Relaxed structures: LaFe2AlO6

Films of LaFe2AlO6 with (100) faces were cut to different thicknesses. Each has the bulk's composition, and bare surfaces. Indices refer to the conventional cell of the ordered crystal (Imm2). The in-plane lattice was held at the bulk's, and all atoms relaxed.

LaFe2AlO6 (Imm2), spin-polarized, relaxed in PBEsol (doubtful):
{"group": "Imm2", "cell": {"a": 5.574, "b": 7.217, "c": 5.058}, "sites": [["Al", "2b", 0, 0.5, 0.3093], ["Fe", "4d", 0, 0.2514, 0.751], ["La", "2a", 0, 0, 0.2336], ["O", "2a", 0, 0, 0.6776], ["O", "2b", 0, 0.5, 0.9435], ["O", "8e", 0.2131, 0.3166, 0.4585]]}

LaFe2AlO6 (Imm2), spin-polarized, relaxed in HSE06:
{"group": "Imm2", "cell": {"a": 5.637, "b": 7.51, "c": 5.167}, "sites": [["Al", "2b", 0, 0.5, 0.313], ["Fe", "4d", 0, 0.2497, 0.7527], ["La", "2a", 0, 0, 0.2347], ["O", "2a", 0, 0, 0.6561], ["O", "2b", 0, 0.5, 0.9551], ["O", "8e", 0.214, 0.3262, 0.459]]}

The (100) surface of LaFe2AlO6 (Imm2), 5.6 Å film, spin-polarized, relaxed in r2SCAN:
20
Lattice="5.1806 0 0 0 7.4932 0 0 0 18.1614" pbc="T T F"
O 0.832 2.302 6.827
O 0.832 5.192 6.827
O 2.405 0 7.136
La 0.009 0 7.244
Fe 2.493 1.993 7.778
Al 0.258 3.747 7.753
O 3.607 3.747 7.778
Fe 2.493 5.501 7.778
O 3.897 1.248 8.933
O 3.897 6.245 8.933
O 1.307 2.498 9.229
O 1.307 4.995 9.229
O 1.017 0 10.384
Al 2.848 0 10.409
Fe 5.083 1.754 10.383
Fe 5.083 5.739 10.383
La 2.6 3.747 10.917
O 4.996 3.747 11.025
O 3.422 1.445 11.334
O 3.422 6.048 11.334

The (100) surface of LaFe2AlO6 (Imm2), 5.6 Å film, spin-polarized, relaxed in PBEsol (doubtful):
20
Lattice="5.0576 0 0 0 7.2166 0 0 0 18.1614" pbc="T T F"
O 0.907 2.204 6.776
O 0.907 5.012 6.776
O 2.481 0 7.082
La 0.095 0 7.522
Fe 2.45 1.809 7.732
Fe 2.45 5.408 7.732
Al 0.26 3.608 7.773
O 3.442 3.608 7.852
O 3.619 1.258 9.019
O 3.619 5.958 9.019
O 1.09 2.35 9.142
O 1.09 4.866 9.142
O 0.913 0 10.31
Al 2.789 0 10.389
Fe 4.979 1.8 10.429
Fe 4.979 5.417 10.429
La 2.623 3.608 10.639
O 5.009 3.608 11.08
O 3.436 1.404 11.386
O 3.436 5.813 11.386

The (100) surface of LaFe2AlO6 (Imm2), 8.4 Å film, spin-polarized, relaxed in r2SCAN:
30
Lattice="5.1806 0 0 0 7.4932 0 0 0 20.9476" pbc="T T F"
O 0.825 2.259 6.651
O 0.825 5.234 6.651
O 2.649 0 7.096
La 5.176 0 7.585
Fe 2.489 1.961 7.598
Al 0.255 3.747 7.62
O 3.573 3.747 7.625
Fe 2.489 5.533 7.598
O 1.15 2.434 8.954
O 1.15 5.059 8.954
O 3.691 1.286 9.22
O 3.691 6.207 9.22
O 1.128 0 10.474
Al 2.979 0 10.474
Fe 0.017 1.856 10.474
La 2.543 3.747 10.474
O 4.738 3.747 10.474
Fe 0.017 5.637 10.474
O 3.691 1.286 11.727
O 3.691 6.207 11.727
O 1.15 2.434 11.994
O 1.15 5.059 11.994
Fe 2.489 1.961 13.349
Al 0.255 3.747 13.328
O 3.573 3.747 13.323
Fe 2.489 5.533 13.349
La 5.176 0 13.363
O 2.649 0 13.851
O 0.825 2.259 14.297
O 0.825 5.234 14.297

The (100) surface of LaFe2AlO6 (Imm2), 8.4 Å film, spin-polarized, relaxed in PBEsol:
30
Lattice="5.0576 0 0 0 7.2166 0 0 0 20.9476" pbc="T T F"
O 0.832 2.158 6.677
O 0.832 5.059 6.677
O 2.678 0 7.126
Fe 2.475 1.875 7.619
Al 0.247 3.608 7.641
Fe 2.475 5.341 7.619
La 0.083 0 7.657
O 3.477 3.608 7.679
O 1.043 2.259 9.001
O 1.043 4.958 9.001
O 3.598 1.293 9.269
O 3.598 5.923 9.269
O 0.993 0 10.474
Al 2.865 0 10.474
Fe 5.021 1.804 10.474
La 2.433 3.608 10.474
O 4.651 3.608 10.474
Fe 5.021 5.412 10.474
O 3.598 1.293 11.678
O 3.598 5.923 11.678
O 1.043 2.259 11.946
O 1.043 4.958 11.946
La 0.083 0 13.291
Fe 2.475 1.875 13.329
Al 0.247 3.608 13.306
O 3.477 3.608 13.269
Fe 2.475 5.341 13.329
O 2.678 0 13.822
O 0.832 2.158 14.27
O 0.832 5.059 14.27

The (100) surface of LaFe2AlO6 (Imm2), 8.4 Å film, spin-polarized, relaxed in HSE06:
30
Lattice="5.1673 0 0 0 7.5111 0 0 0 20.9476" pbc="T T F"
O 0.801 2.258 6.673
O 0.801 5.253 6.673
O 2.603 0 7.126
La 5.159 0 7.579
Fe 2.468 1.967 7.62
Al 0.239 3.756 7.611
O 3.546 3.756 7.621
Fe 2.468 5.544 7.62
O 1.174 2.44 8.972
O 1.174 5.071 8.972
O 3.712 1.285 9.217
O 3.712 6.226 9.217
O 1.139 0 10.474
Al 2.99 0 10.474
Fe 0.027 1.868 10.474
La 2.545 3.756 10.474
O 4.731 3.756 10.474
Fe 0.027 5.644 10.474
O 3.712 1.285 11.73
O 3.712 6.226 11.73
O 1.174 2.44 11.975
O 1.174 5.071 11.975
Fe 2.468 1.967 13.328
Al 0.239 3.756 13.336
O 3.546 3.756 13.327
Fe 2.468 5.544 13.328
La 5.159 0 13.369
O 2.603 0 13.822
O 0.801 2.258 14.275
O 0.801 5.253 14.275

The (100) surface of LaFe2AlO6 (Imm2), 11.1 Å film, spin-polarized, relaxed in r2SCAN:
40
Lattice="5.1806 0 0 0 7.4932 0 0 0 23.7338" pbc="T T F"
O 0.829 2.269 6.699
O 0.829 5.224 6.699
O 2.549 0 7.08
La 0.056 0 7.483
Fe 2.522 1.98 7.617
Al 0.263 3.747 7.641
O 3.592 3.747 7.589
Fe 2.522 5.513 7.617
O 1.224 2.459 9.018
O 1.224 5.034 9.018
O 3.745 1.271 9.096
O 3.745 6.223 9.096
O 1.08 0 10.344
Al 2.932 0 10.334
Fe 5.172 1.874 10.407
O 4.696 3.747 10.415
Fe 5.172 5.619 10.407
La 2.501 3.747 10.638
O 3.576 1.329 11.548
O 3.576 6.165 11.548
O 0.986 2.418 12.186
O 0.986 5.075 12.186
La 5.091 0 13.096
O 2.105 0 13.319
Fe 2.582 1.872 13.327
Fe 2.582 5.621 13.327
Al 0.342 3.747 13.4
O 3.67 3.747 13.39
O 1.155 2.476 14.637
O 1.155 5.017 14.637
O 3.815 1.288 14.716
O 3.815 6.206 14.716
O 1.002 0 16.145
Al 2.853 0 16.093
Fe 5.113 1.766 16.116
Fe 5.113 5.727 16.116
La 2.646 3.747 16.251
O 5.139 3.747 16.654
O 3.419 1.478 17.035
O 3.419 6.015 17.035

The (100) surface of LaFe2AlO6 (Imm2), 11.1 Å film, spin-polarized, relaxed in PBEsol (doubtful):
40
Lattice="5.0576 0 0 0 7.2166 0 0 0 23.7338" pbc="T T F"
O 1.004 2.198 6.692
O 1.004 5.019 6.692
O 2.509 0 7.277
La 0.172 0 7.748
Fe 2.54 1.876 7.675
Al 0.325 3.608 7.684
O 3.541 3.608 7.7
Fe 2.54 5.341 7.675
O 1.014 2.278 9.022
O 1.014 4.939 9.022
O 3.586 1.3 9.232
O 3.586 5.916 9.232
O 0.945 0 10.368
Al 2.798 0 10.423
Fe 4.991 1.82 10.489
La 2.38 3.608 10.54
O 4.615 3.608 10.545
Fe 4.991 5.396 10.489
O 3.51 1.327 11.616
O 3.51 5.89 11.616
O 0.981 2.282 12.118
O 0.981 4.935 12.118
O 2.086 0 13.189
La 4.909 0 13.194
Fe 2.462 1.788 13.244
Fe 2.462 5.428 13.244
Al 0.27 3.608 13.311
O 3.473 3.608 13.366
O 1.057 2.308 14.502
O 1.057 4.909 14.502
O 3.543 1.331 14.712
O 3.543 5.886 14.712
O 1.012 0 16.034
Al 2.854 0 16.05
La 2.701 3.608 15.986
Fe 0.011 1.733 16.059
Fe 0.011 5.484 16.059
O 5.038 3.608 16.457
O 3.533 1.411 17.042
O 3.533 5.806 17.042

The (100) surface of LaFe2AlO6 (Imm2), 11.1 Å film, spin-polarized, relaxed in HSE06:
40
Lattice="5.1673 0 0 0 7.5111 0 0 0 23.7338" pbc="T T F"
O 0.803 2.269 6.736
O 0.803 5.242 6.736
O 2.499 0 7.11
La 0.039 0 7.441
Al 0.232 3.756 7.623
O 3.558 3.756 7.571
Fe 2.502 1.989 7.661
Fe 2.502 5.522 7.661
O 3.772 1.265 9.077
O 1.27 2.462 9.063
O 1.27 5.049 9.063
O 3.772 6.246 9.077
Al 2.931 0 10.325
O 1.077 0 10.367
Fe 5.16 1.889 10.394
O 4.683 3.756 10.394
Fe 5.16 5.622 10.394
La 2.496 3.756 10.691
O 3.571 1.333 11.532
O 3.571 6.178 11.532
O 0.988 2.422 12.202
O 0.988 5.089 12.202
La 5.08 0 13.043
O 2.099 0 13.34
Fe 2.576 1.866 13.34
Fe 2.576 5.645 13.34
Al 0.347 3.756 13.409
O 3.661 3.756 13.367
O 3.853 1.293 14.671
O 1.189 2.49 14.657
O 1.189 5.021 14.657
O 3.853 6.218 14.671
Al 2.816 0 16.111
Fe 5.086 1.767 16.072
Fe 5.086 5.744 16.072
O 0.975 0 16.163
La 2.622 3.756 16.293
O 5.083 3.756 16.624
O 3.387 1.486 16.997
O 3.387 6.025 16.997
